Crystal record: Sc3NiB2C2 (C2/m)

The starting structure is that of Sc3IrC4 (C2/m), with Ir replaced by Ni, and the C on one of its sites replaced by B.

VASP relaxed the atoms and the lattice in PBE, with PBE PAW potentials (B, C, Sc_sv, Ni_pv), a 520 eV cutoff, Gaussian smearing of 0.1 eV and 5×5×5 k-points along the computed cell's own vectors. The spins are collinear and spin–orbit coupling is left out, so no moment has an orbital part. An atom's moment is the part within a sphere round it, so the atoms' moments needn't add up to the cell's.

Computing times, on virtual CPUs of a shared Intel Xeon server
Method | k-points | Work | Runs | Total CPU time
PBE (VASP) | 5×5×5 | 1 cell of 16 atoms, relaxed | 8 | 2.4 h
A total includes any relaxation, mostly from another method's geometry, and further runs for band edges, spin states, other properties or references, whose cells and meshes can differ.

The PBE formation energy is against the pure elements, each relaxed by the same method, and has no fitted corrections. In a test on known compounds, such values lay typically 0.05 eV per atom from measured enthalpies, and over 0.18 in one case of ten. It doesn't show whether the crystal is stable against other compounds.

Property | Method and value
Net spin moment of the 16-atom cell | PBE gives 0.00 μB
Formation energy | PBE gives −0.359 eV/atom
Volume | PBE gives 12.11 Å³ per atom

In PBE the state given has no atom with a moment of 0.1 μB or more, and no gap or one of under 0.1 eV. Its spins started with sizes of 1.5 μB on Ni. The crystal was first relaxed from a start with parallel spins, and one other pattern of signs was then tried at that geometry. That ended with much the same moments as the first. An order that wasn't tried may lie lower. The relaxation kept the symmetry of the atoms and their starting spins. Any distortions of under 0.02 Å were then averaged out.

The crystal is monoclinic (C2/m). Its 16-atom cell in JSON:
{"lattice_angstrom": [[2.8628, -6.1398, -0.0246], [2.8628, 6.1398, -0.0246], [-1.5021, 0.0, 5.5257]], "species": ["B", "B", "B", "B", "C", "C", "C", "C", "Sc", "Sc", "Sc", "Sc", "Sc", "Sc", "Ni", "Ni"], "fractional": [[0.4695, 0.7065, 0.9109], [0.7065, 0.4695, 0.9109], [0.2935, 0.5305, 0.0891], [0.5305, 0.2935, 0.0891], [0.049, 0.7937, 0.5764], [0.951, 0.2063, 0.4236], [0.7937, 0.049, 0.5764], [0.2063, 0.951, 0.4236], [0.2438, 0.2438, 0.7426], [0.3104, 0.6896, 0.5], [0.1892, 0.8108, 0.0], [0.6896, 0.3104, 0.5], [0.7562, 0.7562, 0.2574], [0.8108, 0.1892, 0.0], [0.2403, 0.2403, 0.2561], [0.7597, 0.7597, 0.7439]]}

Spin moments in μB, in the same order of atoms:
PBE: 0.00 0.00 0.00 0.00 0.00 0.00 0.00 0.00 0.00 0.00 0.00 0.00 0.00 0.00 0.00 0.00